Relaxed structures: Ta5Si3

The amount of Fe in Ta5Si3 was varied, by putting it in place of one Ta atom (site 3 of 3) in cells of 32 and 16 atoms. In each cell the atoms and the lattice relaxed.

Fe substituting for Ta (site 3 of 3) in Ta5Si3 (I4/mcm), 5% Fe, spin-polarized, relaxed in r2SCAN:
32
Lattice="3.2458 -3.2458 -5.8983 3.2592 -3.2592 5.9132 -6.5347 -6.5347 0" pbc="T T T"
Ta 1.055 -4.322 -4.121
Fe -1.052 -8.75 -4.044
Si -3.255 -9.771 -2.976
Si -0.031 -6.548 -2.976
Ta -1.092 -10.849 -1.766
Ta 1.047 -8.71 -1.766
Ta -2.208 -7.595 -1.779
Ta 2.164 -5.432 -1.77
Ta -1.085 -4.343 -1.766
Ta 1.076 -2.182 -1.766
Ta -3.285 -9.779 -0.011
Ta 3.235 -9.766 0.02
Si -0.861 -8.941 -0.004
Si 2.395 -7.356 -0.003
Si -4.132 -7.342 0.04
Ta -0.024 -6.517 -0.011
Ta 6.499 -6.503 0.02
Si -2.46 -5.67 0.04
Si 4.088 -5.662 -0.003
Si 0.835 -4.103 -0.004
Si -0.856 -2.411 -0.007
Si 0.861 -10.663 0.088
Ta -1.116 -10.855 1.768
Ta 1.053 -8.686 1.768
Ta -2.196 -7.606 1.781
Ta 2.166 -5.433 1.768
Ta -1.072 -4.333 1.765
Ta 1.066 -2.196 1.765
Si -0.01 -6.518 2.961
Si 3.251 -3.258 2.961
Ta -1.1 -8.702 4.144
Ta 1.072 -4.34 4.137

Fe substituting for Ta (site 3 of 3) in Ta5Si3 (I4/mcm), 5% Fe, spin-polarized, relaxed in PBEsol:
32
Lattice="3.2289 -3.2289 -5.8628 3.2496 -3.2496 5.8856 -6.5098 -6.5098 0" pbc="T T T"
Fe -1.05 -8.714 -4.055
Ta 1.046 -4.301 -4.089
Si -3.23 -9.726 -2.967
Si -0.039 -6.535 -2.967
Ta -1.083 -10.801 -1.752
Ta 1.036 -8.682 -1.752
Ta -2.202 -7.562 -1.773
Ta 2.158 -5.412 -1.762
Ta -1.081 -4.326 -1.757
Ta 1.071 -2.174 -1.757
Ta -3.273 -9.737 -0.007
Ta 3.223 -9.725 0.029
Si -0.864 -8.901 0.007
Si -4.122 -7.311 0.048
Si 2.379 -7.329 0.002
Ta -0.028 -6.491 -0.007
Ta 6.47 -6.478 0.029
Si -2.454 -5.642 0.048
Si 4.074 -5.634 0.002
Si 0.837 -4.092 -0.002
Si -0.855 -2.399 -0.005
Si 0.868 -10.633 0.11
Ta -1.112 -10.808 1.77
Ta 1.043 -8.653 1.77
Ta -2.2 -7.565 1.789
Ta 2.16 -5.415 1.769
Ta -1.06 -4.314 1.766
Ta 1.059 -2.195 1.766
Si -0.008 -6.493 2.951
Si 3.238 -3.247 2.951
Ta -1.091 -8.674 4.119
Ta 1.068 -4.323 4.115

Fe substituting for Ta (site 3 of 3) in Ta5Si3 (I4/mcm), 5% Fe, spin-polarized, relaxed in HSE06:
32
Lattice="3.2469 -3.2469 -5.908 3.2545 -3.2545 5.9164 -6.5298 -6.5298 0" pbc="T T T"
Ta 1.054 -4.319 -4.129
Fe -1.031 -8.763 -4.002
Si -3.263 -9.771 -2.976
Si -0.024 -6.532 -2.976
Ta -1.093 -10.842 -1.778
Ta 1.047 -8.702 -1.778
Ta -2.208 -7.587 -1.78
Ta 2.164 -5.429 -1.776
Ta -1.083 -4.338 -1.772
Ta 1.073 -2.182 -1.772
Ta -3.283 -9.773 -0.015
Ta 3.234 -9.759 0.013
Si -0.859 -8.936 -0.015
Si 2.392 -7.352 -0.008
Si -4.13 -7.341 0.035
Ta -0.021 -6.512 -0.015
Ta 6.494 -6.499 0.013
Si -2.454 -5.665 0.035
Si 4.087 -5.657 -0.008
Si 0.835 -4.1 -0.007
Si -0.858 -2.407 -0.009
Si 0.861 -10.656 0.079
Ta -1.115 -10.847 1.763
Ta 1.053 -8.68 1.763
Ta -2.184 -7.611 1.77
Ta 2.163 -5.428 1.765
Ta -1.073 -4.328 1.762
Ta 1.063 -2.192 1.762
Si -0.012 -6.513 2.96
Si 3.248 -3.253 2.96
Ta -1.101 -8.693 4.147
Ta 1.068 -4.332 4.138

Fe substituting for Ta (site 3 of 3) in Ta5Si3 (I4/mcm), 10% Fe, spin-polarized, relaxed in r2SCAN:
16
Lattice="6.5136 0.0245 0.0159 -0.0245 -6.5136 0.0159 -3.2835 -3.2546 -5.8778" pbc="T T T"
Si -0.886 -4.055 -5.851
Si 0.762 -8.896 -5.835
Si -2.417 -7.39 -5.799
Ta 2.133 -7.558 -4.112
Ta -2.225 -5.427 -4.128
Ta 1.042 -4.311 -4.088
Fe -1.072 -8.735 -4.031
Si -0.05 -6.539 -2.954
Si 3.27 -3.219 -2.954
Ta 2.144 -5.413 -1.751
Ta 1.063 -2.185 -1.764
Ta 4.323 -1.054 -1.768
Ta 5.43 -4.307 -1.748
Ta 6.475 -6.485 0.023
Ta 3.24 -3.231 0.007
Si 5.659 -2.39 -0.001

Fe substituting for Ta (site 3 of 3) in Ta5Si3 (I4/mcm), 10% Fe, spin-polarized, relaxed in PBEsol:
16
Lattice="6.4884 0.0273 0.0239 -0.0273 -6.4884 0.0239 -3.2796 -3.2361 -5.8271" pbc="T T T"
Si 0.744 -8.847 -5.765
Si -0.899 -4.029 -5.789
Si -2.405 -7.368 -5.728
Ta 2.123 -7.518 -4.052
Ta -2.228 -5.408 -4.075
Fe -1.083 -8.69 -4.043
Ta 1.017 -4.275 -4.029
Si -0.062 -6.526 -2.929
Si 3.268 -3.196 -2.929
Ta 4.3 -1.043 -1.756
Ta 2.135 -5.392 -1.731
Ta 5.413 -4.288 -1.717
Ta 1.057 -2.182 -1.741
Ta 6.441 -6.461 0.04
Ta 3.23 -3.21 0.016
Si 5.633 -2.375 0.016

Fe substituting for Ta (site 3 of 3) in Ta5Si3 (I4/mcm), 10% Fe, spin-polarized, relaxed in HSE06:
16
Lattice="6.5141 0.0246 0.0098 -0.0246 -6.5141 0.0098 -3.2782 -3.2604 -5.8891" pbc="T T T"
Si 0.772 -8.904 -5.86
Si -0.88 -4.066 -5.87
Si -2.412 -7.396 -5.817
Ta 2.135 -7.558 -4.138
Ta -2.226 -5.429 -4.147
Ta 1.06 -4.329 -4.112
Fe -1.024 -2.245 -4.003
Si -0.044 -6.525 -2.96
Si 3.256 -3.225 -2.96
Ta 2.143 -5.412 -1.759
Ta 5.428 -4.3 -1.768
Ta 1.056 -2.183 -1.778
Ta 4.321 -1.052 -1.776
Ta 6.478 -6.484 0.01
Ta 3.239 -3.234 0
Si 5.658 -2.389 -0.018
